Relaxed structures: InGa5As3Sb3

In InGa5As3Sb3, one Ga atom in 20 (site 4 of 5) was replaced by Zn or Hg. All runs used one cell of 48 atoms, in which the atoms and the lattice relaxed.

InGa5As3Sb3 (P1), relaxed in r2SCAN (our DFT code):
48
Lattice="8.4974 2.1148 6.9117 2.4329 8.4491 -6.9148 -2.4294 8.4495 6.9166" pbc="T T T"
Ga 1.3 6.337 -3.377
Ga 1.301 10.561 -3.377
As 3.651 6.338 -2.576
As 3.652 10.562 -2.576
Ga 4.065 8.449 -1.258
Ga 4.066 12.674 -1.257
Sb 6.521 8.451 -0.32
Sb 6.522 12.675 -0.32
Sb 2.53 4.226 0.91
Sb 2.531 8.451 0.91
Sb 2.532 12.675 0.911
Ga 6.726 6.338 1.253
Ga 6.726 10.563 1.253
Sb 9.22 10.564 2.111
Ga 2.863 2.113 2.451
Ga 2.863 6.338 2.451
Ga 2.864 10.563 2.452
Ga 2.865 14.787 2.452
As 5.226 6.339 3.221
As 5.226 10.564 3.221
As 5.227 14.788 3.222
Ga -1.131 6.337 3.538
Ga -1.13 10.562 3.539
As 1.22 6.338 4.34
As 1.221 10.562 4.34
Ga 5.754 4.226 4.498
Ga 5.754 8.451 4.498
Ga 5.755 12.675 4.498
Ga 5.756 16.9 4.499
As 8.084 4.227 5.291
As 8.084 8.451 5.292
As 8.085 12.676 5.292
As 8.086 16.9 5.293
Ga 1.634 8.45 5.658
Ga 1.635 12.674 5.658
Sb 4.09 8.451 6.595
Sb 4.091 12.676 6.596
In 8.425 6.339 6.795
In 8.426 10.563 6.796
In 8.427 14.788 6.796
Sb 0.1 8.451 7.826
Ga 4.294 6.338 8.169
Ga 4.295 10.563 8.169
Sb 6.788 6.34 9.027
Sb 6.789 10.565 9.027
Sb 6.79 14.789 9.028
As 2.795 10.564 10.137
In 5.995 10.563 13.711

InGa5As3Sb3 (P1), relaxed in PBEsol (our DFT code):
48
Lattice="8.4859 2.1079 6.9038 2.4298 8.4143 -6.9051 -2.4239 8.4151 6.9081" pbc="T T T"
Ga 1.307 6.311 -3.369
Ga 1.308 10.518 -3.368
As 3.649 6.312 -2.572
As 3.65 10.519 -2.571
Ga 4.061 8.415 -1.255
Ga 4.062 12.622 -1.255
Sb 6.516 8.417 -0.324
Sb 6.517 12.624 -0.323
Sb 2.527 4.209 0.906
Sb 2.529 8.417 0.907
Sb 2.53 12.624 0.907
Ga 6.707 6.313 1.256
Ga 6.708 10.52 1.256
Sb 9.2 10.523 2.106
Ga 2.856 2.105 2.452
Ga 2.858 6.313 2.453
Ga 2.859 10.52 2.454
Ga 2.861 14.727 2.454
As 5.213 6.314 3.22
As 5.215 10.522 3.221
As 5.216 14.729 3.222
Ga -1.12 6.311 3.538
Ga -1.118 10.519 3.538
As 1.222 6.312 4.334
As 1.223 10.52 4.335
Ga 5.75 4.21 4.491
Ga 5.752 8.417 4.492
Ga 5.753 12.625 4.492
Ga 5.755 16.832 4.493
As 8.078 4.211 5.283
As 8.08 8.418 5.284
As 8.081 12.625 5.285
As 8.082 16.833 5.286
Ga 1.634 8.415 5.651
Ga 1.635 12.623 5.652
Sb 4.089 8.417 6.582
Sb 4.09 12.625 6.583
In 8.416 6.314 6.793
In 8.417 10.521 6.794
In 8.419 14.728 6.795
Sb 0.102 8.417 7.813
Ga 4.28 6.313 8.162
Ga 4.282 10.521 8.163
Sb 6.771 6.316 9.011
Sb 6.773 10.524 9.012
Sb 6.774 14.731 9.013
As 2.788 10.522 10.128
In 5.991 10.521 13.701

InGa5As3Sb3 (P1), relaxed in SOGGA (VASP):
48
Lattice="8.4539 2.1002 6.8779 2.4212 8.3833 -6.8797 -2.4152 8.384 6.8827" pbc="T T T"
Ga 1.308 6.289 -3.358
Ga 1.309 10.48 -3.358
As 3.637 6.289 -2.561
As 3.638 10.481 -2.56
Ga 4.049 8.384 -1.253
Ga 4.05 12.576 -1.252
Sb 6.496 8.386 -0.323
Sb 6.497 12.578 -0.322
Sb 2.519 4.194 0.902
Sb 2.52 8.386 0.902
Sb 2.522 12.578 0.903
Ga 6.675 6.29 1.254
Ga 6.676 10.482 1.255
Sb 9.162 10.485 2.097
Ga 2.843 2.098 2.445
Ga 2.845 6.29 2.445
Ga 2.846 10.482 2.446
Ga 2.848 14.673 2.447
As 5.19 6.29 3.213
As 5.191 10.482 3.213
As 5.193 14.674 3.214
Ga -1.111 6.289 3.523
Ga -1.109 10.481 3.524
As 1.219 6.289 4.32
As 1.22 10.481 4.321
Ga 5.731 4.193 4.472
Ga 5.732 8.385 4.473
Ga 5.734 12.577 4.474
Ga 5.735 16.769 4.474
As 8.05 4.195 5.259
As 8.052 8.387 5.26
As 8.053 12.579 5.26
As 8.055 16.77 5.261
Ga 1.63 8.384 5.629
Ga 1.632 12.576 5.629
Sb 4.078 8.387 6.558
Sb 4.079 12.578 6.559
In 8.382 6.29 6.766
In 8.383 10.482 6.767
In 8.385 14.674 6.768
Sb 0.102 8.386 7.784
Ga 4.257 6.29 8.135
Ga 4.258 10.482 8.136
Sb 6.742 6.294 8.977
Sb 6.743 10.486 8.978
Sb 6.745 14.677 8.979
As 2.773 10.482 10.095
In 5.965 10.482 13.648

InGa5As3Sb3 (P1), relaxed in HSE06 (VASP):
48
Lattice="8.5025 2.114 6.9133 2.4322 8.4453 -6.9136 -2.4271 8.4444 6.9142" pbc="T T T"
Ga 1.3 6.334 -3.376
Ga 1.301 10.557 -3.376
As 3.653 6.336 -2.575
As 3.654 10.558 -2.575
Ga 4.066 8.447 -1.255
Ga 4.067 12.669 -1.255
Sb 6.524 8.447 -0.32
Sb 6.525 12.669 -0.32
Sb 2.524 4.223 0.908
Sb 2.526 8.446 0.908
Sb 2.527 12.668 0.908
Ga 6.731 6.335 1.252
Ga 6.732 10.558 1.252
Sb 9.226 10.56 2.113
Ga 2.864 2.112 2.449
Ga 2.865 6.334 2.45
Ga 2.867 10.557 2.45
Ga 2.868 14.779 2.45
As 5.231 6.335 3.22
As 5.232 10.557 3.22
As 5.233 14.78 3.22
Ga -1.13 6.334 3.538
Ga -1.128 10.556 3.538
As 1.223 6.335 4.339
As 1.225 10.558 4.339
Ga 5.758 4.223 4.498
Ga 5.759 8.445 4.498
Ga 5.76 12.668 4.498
Ga 5.762 16.89 4.498
As 8.09 4.225 5.299
As 8.092 8.447 5.299
As 8.093 12.67 5.3
As 8.094 16.892 5.3
Ga 1.636 8.446 5.659
Ga 1.638 12.669 5.659
Sb 4.094 8.446 6.594
Sb 4.096 12.669 6.594
In 8.428 6.336 6.798
In 8.429 10.558 6.798
In 8.431 14.781 6.799
Sb 0.096 8.445 7.822
Ga 4.302 6.335 8.165
Ga 4.303 10.557 8.166
Sb 6.795 6.337 9.027
Sb 6.796 10.559 9.027
Sb 6.797 14.782 9.027
As 2.802 10.557 10.134
In 6 10.558 13.712

InGa5As3Sb3 (P1), relaxed in LDA (CP2K):
48
Lattice="8.4243 2.092 6.8489 2.412 8.3529 -6.8505 -2.4065 8.3532 6.8528" pbc="T T T"
Ga 1.295 6.266 -3.345
Ga 1.296 10.442 -3.345
As 3.622 6.265 -2.553
As 3.624 10.442 -2.552
Ga 4.031 8.353 -1.241
Ga 4.032 12.529 -1.241
Sb 6.465 8.355 -0.321
Sb 6.466 12.531 -0.32
Sb 2.508 4.178 0.899
Sb 2.509 8.355 0.899
Sb 2.511 12.531 0.9
Ga 6.666 6.266 1.241
Ga 6.667 10.443 1.242
Sb 9.135 10.446 2.089
Ga 2.836 2.09 2.427
Ga 2.838 6.266 2.428
Ga 2.839 10.443 2.428
Ga 2.84 14.619 2.429
As 5.177 6.267 3.192
As 5.179 10.444 3.192
As 5.18 14.62 3.193
Ga -1.115 6.266 3.506
Ga -1.113 10.442 3.507
As 1.213 6.265 4.299
As 1.214 10.442 4.299
Ga 5.702 4.178 4.459
Ga 5.704 8.354 4.46
Ga 5.705 12.531 4.46
Ga 5.706 16.708 4.461
As 8.017 4.18 5.243
As 8.019 8.357 5.244
As 8.02 12.533 5.244
As 8.021 16.71 5.245
Ga 1.621 8.353 5.61
Ga 1.623 12.53 5.611
Sb 4.055 8.355 6.531
Sb 4.057 12.532 6.532
In 8.358 6.268 6.743
In 8.359 10.445 6.743
In 8.36 14.621 6.744
Sb 0.1 8.355 7.751
Ga 4.256 6.266 8.093
Ga 4.258 10.443 8.093
Sb 6.725 6.27 8.94
Sb 6.726 10.446 8.941
Sb 6.728 14.623 8.941
As 2.77 10.444 10.044
In 5.95 10.445 13.595

Zn substituting for Ga (site 4 of 5) in InGa5As3Sb3 (P1), 1 in 20, relaxed in r2SCAN (our DFT code):
48
Lattice="8.5019 2.1073 6.9225 2.4299 8.4184 -6.9201 -2.4262 8.4189 6.922" pbc="T T T"
Ga 1.295 6.313 -3.374
Ga 1.288 10.529 -3.369
As 3.649 6.319 -2.582
As 3.639 10.525 -2.573
Ga 4.064 8.42 -1.256
Ga 4.066 12.627 -1.254
Sb 6.522 8.414 -0.311
Sb 6.524 12.634 -0.31
Sb 2.539 4.201 0.907
Sb 2.533 8.417 0.912
Sb 2.531 12.631 0.915
Ga 6.724 6.286 1.244
Ga 6.723 10.525 1.266
Sb 9.222 10.528 2.107
Ga 2.876 2.107 2.478
Ga 2.873 6.306 2.453
Ga 2.873 10.522 2.459
Ga 2.872 14.744 2.452
As 5.237 6.297 3.217
As 5.235 10.525 3.232
As 5.236 14.753 3.218
Ga -1.117 6.338 3.533
Ga -1.108 10.496 3.537
As 1.228 6.308 4.343
As 1.236 10.527 4.351
Ga 5.744 4.183 4.503
Ga 5.74 8.4 4.513
Ga 5.736 12.65 4.514
Ga 5.746 16.866 4.505
As 8.086 4.211 5.288
As 8.081 8.425 5.3
As 8.075 12.624 5.303
As 8.087 16.84 5.29
Ga 1.667 8.41 5.661
Ga 1.665 12.638 5.664
Sb 4.108 8.463 6.607
Sb 4.107 12.589 6.608
In 8.439 6.314 6.805
In 8.422 10.524 6.838
In 8.433 14.736 6.806
Sb 0.114 8.431 7.827
Ga 4.292 6.345 8.162
Zn 4.269 10.525 8.208
Sb 6.786 6.326 9.029
Sb 6.746 10.528 9.027
Sb 6.791 14.726 9.036
As 2.797 10.526 10.143
In 6.017 10.526 13.721

Zn substituting for Ga (site 4 of 5) in InGa5As3Sb3 (P1), 1 in 20, relaxed in PBEsol (our DFT code):
48
Lattice="8.473 2.1012 6.8967 2.4237 8.3887 -6.8951 -2.4179 8.3892 6.8978" pbc="T T T"
Ga 1.299 6.291 -3.365
Ga 1.291 10.493 -3.36
As 3.641 6.296 -2.571
As 3.63 10.488 -2.562
Ga 4.055 8.39 -1.252
Ga 4.058 12.582 -1.249
Sb 6.507 8.384 -0.311
Sb 6.51 12.591 -0.31
Sb 2.531 4.186 0.9
Sb 2.525 8.388 0.907
Sb 2.524 12.587 0.91
Ga 6.693 6.263 1.238
Ga 6.694 10.488 1.262
Sb 9.188 10.493 2.096
Ga 2.86 6.283 2.444
Ga 2.86 14.693 2.444
Ga 2.861 2.1 2.47
Ga 2.861 10.486 2.452
As 5.216 6.276 3.21
As 5.214 10.489 3.226
As 5.216 14.702 3.211
Ga -1.107 6.318 3.515
Ga -1.096 10.457 3.52
As 1.226 6.286 4.329
As 1.235 10.49 4.339
Ga 5.729 4.169 4.486
Ga 5.725 8.371 4.496
Ga 5.721 12.606 4.497
Ga 5.732 16.807 4.489
As 8.066 4.198 5.265
As 8.06 8.398 5.28
As 8.054 12.58 5.284
As 8.068 16.781 5.268
Ga 1.667 8.38 5.641
Ga 1.666 12.594 5.644
Sb 4.101 8.441 6.587
Sb 4.101 12.538 6.589
In 8.409 6.293 6.783
In 8.393 10.487 6.817
In 8.404 14.685 6.784
Sb 0.115 8.403 7.796
Ga 4.268 6.325 8.131
Zn 4.242 10.488 8.18
Sb 6.756 6.306 8.994
Sb 6.708 10.493 8.988
Sb 6.762 14.675 9.003
As 2.786 10.489 10.106
In 5.996 10.49 13.673

Zn substituting for Ga (site 4 of 5) in InGa5As3Sb3 (P1), 1 in 20, relaxed in SOGGA (VASP):
48
Lattice="8.4405 2.0932 6.8706 2.4155 8.3554 -6.87 -2.4092 8.3559 6.8729" pbc="T T T"
Ga 1.299 6.267 -3.354
Ga 1.29 10.453 -3.349
As 3.629 6.271 -2.56
As 3.617 10.446 -2.552
Ga 4.044 8.357 -1.249
Ga 4.047 12.532 -1.246
Sb 6.488 8.35 -0.309
Sb 6.491 12.541 -0.309
Sb 2.523 4.17 0.896
Sb 2.517 8.355 0.903
Sb 2.516 12.537 0.905
Ga 6.661 6.236 1.236
Ga 6.663 10.446 1.26
Sb 9.15 10.452 2.086
Ga 2.847 6.259 2.438
Ga 2.849 10.445 2.444
Ga 2.848 14.635 2.437
Ga 2.846 2.092 2.463
As 5.192 6.251 3.202
As 5.191 10.447 3.218
As 5.193 14.644 3.202
Ga -1.099 6.294 3.501
Ga -1.087 10.415 3.506
As 1.222 6.262 4.314
As 1.231 10.449 4.324
Ga 5.711 4.153 4.468
Ga 5.707 8.338 4.477
Ga 5.702 12.556 4.478
Ga 5.712 16.739 4.472
As 8.038 4.182 5.241
As 8.04 16.714 5.244
As 8.032 8.366 5.256
As 8.025 12.53 5.26
Ga 1.663 8.348 5.618
Ga 1.662 12.544 5.623
Sb 4.091 8.409 6.561
Sb 4.09 12.485 6.565
In 8.376 6.268 6.756
In 8.36 10.447 6.791
In 8.37 14.627 6.758
Sb 0.116 8.37 7.767
Ga 4.244 6.3 8.103
Zn 4.215 10.445 8.153
Sb 6.726 6.283 8.959
Sb 6.674 10.452 8.953
Sb 6.733 14.617 8.969
As 2.769 10.447 10.075
In 5.972 10.448 13.621

Zn substituting for Ga (site 4 of 5) in InGa5As3Sb3 (P1), 1 in 20, relaxed in HSE06 (VASP):
48
Lattice="8.5087 2.1111 6.9269 2.4332 8.4155 -6.9207 -2.4227 8.4161 6.9252" pbc="T T T"
Ga 1.299 6.31 -3.373
Ga 1.293 10.526 -3.367
As 3.654 6.319 -2.582
As 3.645 10.523 -2.572
Ga 4.07 8.419 -1.253
Ga 4.073 12.624 -1.25
Sb 6.529 8.412 -0.308
Sb 6.533 12.633 -0.307
Sb 2.536 4.201 0.905
Sb 2.533 8.416 0.911
Sb 2.532 12.628 0.915
Ga 6.732 6.284 1.247
Ga 6.734 10.523 1.268
Sb 9.234 10.53 2.109
Ga 2.876 2.107 2.478
Ga 2.876 6.305 2.453
Ga 2.879 10.52 2.46
Ga 2.879 14.74 2.453
As 5.244 6.298 3.219
As 5.244 10.524 3.233
As 5.246 14.751 3.22
Ga -1.115 6.334 3.537
Ga -1.102 10.492 3.543
As 1.232 6.307 4.345
As 1.243 10.526 4.355
Ga 5.751 4.186 4.509
Ga 5.75 8.399 4.513
Ga 5.747 12.648 4.515
Ga 5.756 16.861 4.513
As 8.096 4.215 5.298
As 8.093 8.428 5.31
As 8.088 12.626 5.313
As 8.101 16.839 5.302
Ga 1.671 8.408 5.665
Ga 1.672 12.636 5.669
Sb 4.115 8.459 6.604
Sb 4.116 12.591 6.607
In 8.446 6.316 6.811
In 8.433 10.525 6.842
In 8.443 14.735 6.814
Sb 0.113 8.43 7.829
Ga 4.299 6.345 8.166
Zn 4.278 10.522 8.216
Sb 6.795 6.329 9.032
Sb 6.764 10.53 9.032
Sb 6.804 14.726 9.042
As 2.799 10.525 10.158
In 6.026 10.527 13.731

Zn substituting for Ga (site 4 of 5) in InGa5As3Sb3 (P1), 1 in 20, relaxed in LDA (CP2K):
48
Lattice="8.4124 2.0859 6.8421 2.4059 8.3269 -6.8399 -2.3998 8.3273 6.8425" pbc="T T T"
Ga 1.286 6.246 -3.341
Ga 1.279 10.416 -3.336
As 3.614 6.25 -2.55
As 3.604 10.41 -2.543
Ga 4.025 8.328 -1.237
Ga 4.029 12.489 -1.234
Sb 6.457 8.323 -0.308
Sb 6.46 12.498 -0.308
Sb 2.511 4.155 0.894
Sb 2.506 8.325 0.901
Sb 2.505 12.494 0.903
Ga 6.654 6.217 1.223
Ga 6.654 10.412 1.246
Sb 9.124 10.416 2.081
Ga 2.842 2.084 2.444
Ga 2.84 6.237 2.42
Ga 2.841 10.408 2.427
Ga 2.84 14.584 2.42
As 5.181 6.23 3.181
As 5.179 10.412 3.196
As 5.18 14.593 3.182
Ga -1.102 6.271 3.486
Ga -1.089 10.381 3.49
As 1.217 6.24 4.294
As 1.227 10.412 4.304
Ga 5.683 4.14 4.453
Ga 5.678 8.31 4.463
Ga 5.675 12.512 4.465
Ga 5.685 16.682 4.457
As 8.006 4.168 5.226
As 8 8.336 5.241
As 7.994 12.487 5.244
As 8.007 16.657 5.23
Ga 1.655 8.318 5.601
Ga 1.654 12.501 5.605
Sb 4.068 8.379 6.535
Sb 4.068 12.445 6.538
In 8.351 6.246 6.733
In 8.347 14.577 6.736
In 8.335 10.41 6.768
Sb 0.113 8.34 7.735
Ga 4.245 6.277 8.061
Zn 4.222 10.41 8.11
Sb 6.71 6.261 8.924
Sb 6.663 10.416 8.92
Sb 6.717 14.568 8.933
As 2.771 10.412 10.02
In 5.956 10.413 13.569

Hg substituting for Ga (site 4 of 5) in InGa5As3Sb3 (P1), 1 in 20, relaxed in r2SCAN (our DFT code):
48
Lattice="8.5192 2.1144 6.9414 2.4402 8.4417 -6.9441 -2.4352 8.4429 6.9473" pbc="T T T"
Ga 1.293 6.337 -3.4
Ga 1.277 10.56 -3.383
As 3.648 6.349 -2.605
As 3.624 10.553 -2.574
Ga 4.077 8.443 -1.264
Ga 4.078 12.655 -1.253
Sb 6.532 8.434 -0.298
Sb 6.532 12.669 -0.295
Sb 2.551 4.211 0.91
Sb 2.555 8.439 0.915
Sb 2.538 12.667 0.92
Ga 6.751 6.31 1.258
Ga 6.744 10.554 1.267
Sb 9.245 10.563 2.106
Ga 2.845 2.114 2.499
Ga 2.876 6.32 2.46
Ga 2.883 10.553 2.466
Ga 2.875 14.788 2.456
As 5.252 6.298 3.215
As 5.252 10.555 3.234
As 5.248 14.813 3.214
As 5.146 2.114 3.362
Ga -1.117 6.331 3.552
Ga -1.096 10.544 3.565
As 1.227 6.306 4.357
As 1.251 10.566 4.373
Ga 5.775 8.411 4.488
Ga 5.767 12.698 4.488
Ga 5.754 4.215 4.556
Ga 5.756 16.894 4.557
As 8.109 4.222 5.306
As 8.106 8.446 5.31
As 8.09 12.665 5.319
As 8.11 16.89 5.309
Ga 1.647 8.424 5.664
Ga 1.651 12.693 5.671
Sb 4.106 8.395 6.541
Sb 4.108 12.723 6.546
In 8.463 6.33 6.822
In 8.464 10.553 6.835
In 8.452 14.781 6.824
Sb 0.117 8.46 7.855
Ga 4.301 6.357 8.194
Hg 4.24 10.556 8.238
Sb 6.799 6.343 9.05
Sb 6.872 10.559 9.086
Sb 6.813 14.767 9.065
In 6.03 10.558 13.768

Hg substituting for Ga (site 4 of 5) in InGa5As3Sb3 (P1), 1 in 20, relaxed in PBEsol (our DFT code):
48
Lattice="8.4884 2.1043 6.9102 2.4359 8.419 -6.9239 -2.4347 8.417 6.9219" pbc="T T T"
Ga 1.296 6.32 -3.395
Ga 1.276 10.53 -3.378
As 3.638 6.33 -2.598
As 3.612 10.523 -2.567
Ga 4.068 8.418 -1.269
Ga 4.066 12.617 -1.255
Sb 6.517 8.407 -0.305
Sb 6.516 12.631 -0.303
Sb 2.543 4.197 0.903
Sb 2.551 8.414 0.905
Sb 2.528 12.629 0.909
Ga 6.717 6.289 1.247
Ga 6.711 10.52 1.256
Sb 9.208 10.53 2.085
Ga 2.858 6.302 2.45
Ga 2.856 14.743 2.443
Ga 2.824 2.107 2.489
Ga 2.865 10.522 2.453
As 5.226 6.278 3.204
As 5.226 10.523 3.221
As 5.221 14.768 3.2
As 5.125 2.104 3.344
Ga -1.11 6.313 3.534
Ga -1.095 10.513 3.545
As 1.223 6.288 4.343
As 1.242 10.533 4.355
Ga 5.736 4.202 4.535
Ga 5.756 8.387 4.465
Ga 5.745 12.659 4.464
Ga 5.736 16.841 4.532
As 8.087 4.204 5.278
As 8.082 8.417 5.282
As 8.063 12.625 5.29
As 8.085 16.838 5.275
Ga 1.637 8.401 5.643
Ga 1.639 12.655 5.646
Sb 4.095 8.375 6.518
Sb 4.094 12.673 6.522
In 8.432 6.309 6.791
In 8.44 10.52 6.801
In 8.42 14.735 6.79
Sb 0.11 8.433 7.825
Ga 4.271 6.338 8.161
Hg 4.213 10.524 8.212
Sb 6.766 6.32 9.006
Sb 6.835 10.522 9.033
Sb 6.777 14.72 9.018
In 6 10.521 13.714

Hg substituting for Ga (site 4 of 5) in InGa5As3Sb3 (P1), 1 in 20, relaxed in SOGGA (VASP):
48
Lattice="8.4584 2.1002 6.888 2.4261 8.3809 -6.8936 -2.4192 8.3816 6.8969" pbc="T T T"
Ga 1.295 6.293 -3.381
Ga 1.277 10.486 -3.364
As 3.625 6.303 -2.583
As 3.6 10.478 -2.553
Ga 4.057 8.383 -1.26
Ga 4.058 12.563 -1.247
Sb 6.498 8.371 -0.297
Sb 6.498 12.579 -0.295
Sb 2.536 4.181 0.901
Sb 2.542 8.379 0.905
Sb 2.523 12.575 0.91
Ga 6.689 6.26 1.25
Ga 6.682 10.477 1.259
Sb 9.171 10.49 2.083
Ga 2.849 6.276 2.446
Ga 2.849 14.68 2.443
Ga 2.815 2.099 2.481
Ga 2.857 10.478 2.451
As 5.206 6.253 3.2
As 5.208 10.479 3.218
As 5.203 14.707 3.198
As 5.101 2.099 3.345
Ga -1.1 6.287 3.517
Ga -1.076 10.466 3.532
As 1.22 6.262 4.328
As 1.246 10.491 4.345
Ga 5.733 12.607 4.45
Ga 5.722 4.188 4.521
Ga 5.743 8.351 4.451
Ga 5.726 16.77 4.523
As 8.063 4.19 5.258
As 8.058 8.385 5.266
As 8.04 12.573 5.275
As 8.065 16.769 5.261
Ga 1.64 8.363 5.62
Ga 1.645 12.602 5.63
Sb 4.087 8.344 6.495
Sb 4.09 12.622 6.502
In 8.401 6.284 6.77
In 8.406 10.476 6.786
In 8.391 14.674 6.773
Sb 0.12 8.399 7.796
Ga 4.252 6.315 8.134
Hg 4.188 10.479 8.184
Sb 6.738 6.299 8.974
Sb 6.801 10.485 9.006
Sb 6.755 14.662 8.993
In 5.986 10.481 13.667

Hg substituting for Ga (site 4 of 5) in InGa5As3Sb3 (P1), 1 in 20, relaxed in HSE06 (VASP):
48
Lattice="8.517 2.1143 6.9378 2.4409 8.4266 -6.9377 -2.4292 8.4268 6.942" pbc="T T T"
Ga 1.295 6.325 -3.394
Ga 1.283 10.541 -3.378
As 3.649 6.339 -2.601
As 3.629 10.536 -2.571
Ga 4.08 8.43 -1.26
Ga 4.082 12.634 -1.249
Sb 6.535 8.42 -0.297
Sb 6.536 12.648 -0.295
Sb 2.543 4.205 0.908
Sb 2.551 8.426 0.912
Sb 2.535 12.644 0.917
Ga 6.751 6.299 1.261
Ga 6.746 10.536 1.269
Sb 9.245 10.548 2.106
Ga 2.847 2.111 2.494
Ga 2.876 6.311 2.457
Ga 2.884 10.535 2.463
Ga 2.878 14.76 2.455
As 5.251 6.291 3.216
As 5.255 10.538 3.232
As 5.252 14.787 3.215
As 5.153 2.112 3.349
Ga -1.116 6.319 3.551
Ga -1.092 10.524 3.564
As 1.228 6.297 4.353
As 1.253 10.548 4.369
Ga 5.777 8.4 4.489
Ga 5.772 12.676 4.487
Ga 5.755 4.208 4.551
Ga 5.762 16.866 4.554
As 8.11 4.218 5.31
As 8.109 8.434 5.315
As 8.097 12.646 5.322
As 8.115 16.862 5.314
Ga 1.647 8.409 5.662
Ga 1.653 12.669 5.67
Sb 4.106 8.381 6.536
Sb 4.112 12.703 6.542
In 8.458 6.322 6.821
In 8.466 10.537 6.834
In 8.452 14.756 6.825
Sb 0.113 8.444 7.848
Ga 4.304 6.347 8.191
Hg 4.258 10.536 8.224
Sb 6.801 6.334 9.043
Sb 6.875 10.544 9.077
Sb 6.818 14.744 9.06
In 6.03 10.54 13.762

Hg substituting for Ga (site 4 of 5) in InGa5As3Sb3 (P1), 1 in 20, relaxed in LDA (CP2K):
48
Lattice="8.4301 2.092 6.8597 2.4163 8.3525 -6.8644 -2.411 8.3533 6.8672" pbc="T T T"
Ga 1.282 6.272 -3.368
Ga 1.266 10.449 -3.35
As 3.61 6.282 -2.574
As 3.587 10.441 -2.544
Ga 4.038 8.354 -1.247
Ga 4.039 12.519 -1.235
Sb 6.467 8.345 -0.296
Sb 6.467 12.535 -0.293
Sb 2.524 4.166 0.897
Sb 2.529 8.349 0.902
Sb 2.511 12.532 0.907
Ga 6.681 6.243 1.236
Ga 6.673 10.442 1.246
Sb 9.145 10.453 2.078
Ga 2.843 6.253 2.427
Ga 2.849 10.44 2.433
Ga 2.84 14.63 2.425
Ga 2.808 2.09 2.462
As 5.194 6.232 3.178
As 5.194 10.443 3.197
As 5.19 14.656 3.177
As 5.09 2.092 3.32
Ga -1.102 6.263 3.504
Ga -1.08 10.434 3.518
As 1.216 6.239 4.307
As 1.24 10.454 4.325
Ga 5.712 8.323 4.438
Ga 5.703 12.564 4.437
Ga 5.693 4.173 4.506
Ga 5.696 16.713 4.507
As 8.03 4.176 5.243
As 8.024 8.356 5.249
As 8.031 16.712 5.245
As 8.008 12.531 5.258
Ga 1.63 8.333 5.602
Ga 1.635 12.56 5.61
Sb 4.063 8.31 6.468
Sb 4.066 12.584 6.473
In 8.376 6.262 6.748
In 8.381 10.441 6.76
In 8.367 14.625 6.75
Sb 0.115 8.368 7.763
Ga 4.252 6.29 8.093
Hg 4.199 10.444 8.146
Sb 6.722 6.276 8.94
Sb 6.795 10.448 8.975
Sb 6.738 14.611 8.957
In 5.968 10.445 13.615
